Relaxed structures: SrMoO4

Biaxial strain was applied to SrMoO4 in the (001) plane. Positive strain is tensile. The atoms and the rest of the lattice relaxed, so that the only stress is the imposed one.

SrMoO4 (I41/a), -0.75% biaxial strain in the (001) plane, relaxed in r2SCAN:
{"group": "I4_1/a", "origin": 2, "cell": {"a": 5.371, "c": 12.062}, "sites": [["Mo", "4b", 0, 0.25, 0.625], ["O", "16f", 0.1385, 0.4876, 0.7062], ["Sr", "4a", 0, 0.25, 0.125]]}

SrMoO4 (I41/a), -0.75% biaxial strain in the (001) plane, relaxed in PBEsol:
{"group": "I4_1/a", "origin": 2, "cell": {"a": 5.342, "c": 11.98}, "sites": [["Mo", "4a", 0, 0.25, 0.125], ["O", "16f", 0.1402, 0.4885, 0.2069], ["Sr", "4b", 0, 0.25, 0.625]]}

SrMoO4 (I41/a), +0.75% biaxial strain in the (001) plane, relaxed in r2SCAN:
{"group": "I4_1/a", "origin": 2, "cell": {"a": 5.452, "c": 11.908}, "sites": [["Mo", "4b", 0, 0.25, 0.625], ["O", "16f", 0.1372, 0.485, 0.7069], ["Sr", "4a", 0, 0.25, 0.125]]}

SrMoO4 (I41/a), +0.75% biaxial strain in the (001) plane, relaxed in PBEsol:
{"group": "I4_1/a", "origin": 2, "cell": {"a": 5.423, "c": 11.823}, "sites": [["Mo", "4a", 0, 0.25, 0.125], ["O", "16f", 0.1389, 0.4858, 0.2076], ["Sr", "4b", 0, 0.25, 0.625]]}

SrMoO4 (I41/a), +1.5% biaxial strain in the (001) plane, relaxed in r2SCAN:
{"group": "I4_1/a", "origin": 2, "cell": {"a": 5.493, "c": 11.835}, "sites": [["Mo", "4b", 0, 0.25, 0.625], ["O", "16f", 0.1362, 0.4837, 0.7072], ["Sr", "4a", 0, 0.25, 0.125]]}

SrMoO4 (I41/a), +1.5% biaxial strain in the (001) plane, relaxed in PBEsol:
{"group": "I4_1/a", "origin": 2, "cell": {"a": 5.463, "c": 11.749}, "sites": [["Mo", "4a", 0, 0.25, 0.125], ["O", "16f", 0.1379, 0.4845, 0.2079], ["Sr", "4b", 0, 0.25, 0.625]]}

SrMoO4 (I41/a), +1.5% biaxial strain in the (001) plane, other dimensions held, relaxed in r2SCAN:
{"group": "I4_1/a", "origin": 2, "cell": {"a": 5.493, "c": 11.984}, "sites": [["Mo", "4b", 0, 0.25, 0.625], ["O", "16f", 0.1344, 0.4846, 0.7064], ["Sr", "4a", 0, 0.25, 0.125]]}

SrMoO4 (I41/a), +1.5% biaxial strain in the (001) plane, other dimensions held, relaxed in PBEsol:
{"group": "I4_1/a", "origin": 2, "cell": {"a": 5.463, "c": 11.9}, "sites": [["Mo", "4a", 0, 0.25, 0.125], ["O", "16f", 0.1359, 0.4855, 0.2071], ["Sr", "4b", 0, 0.25, 0.625]]}
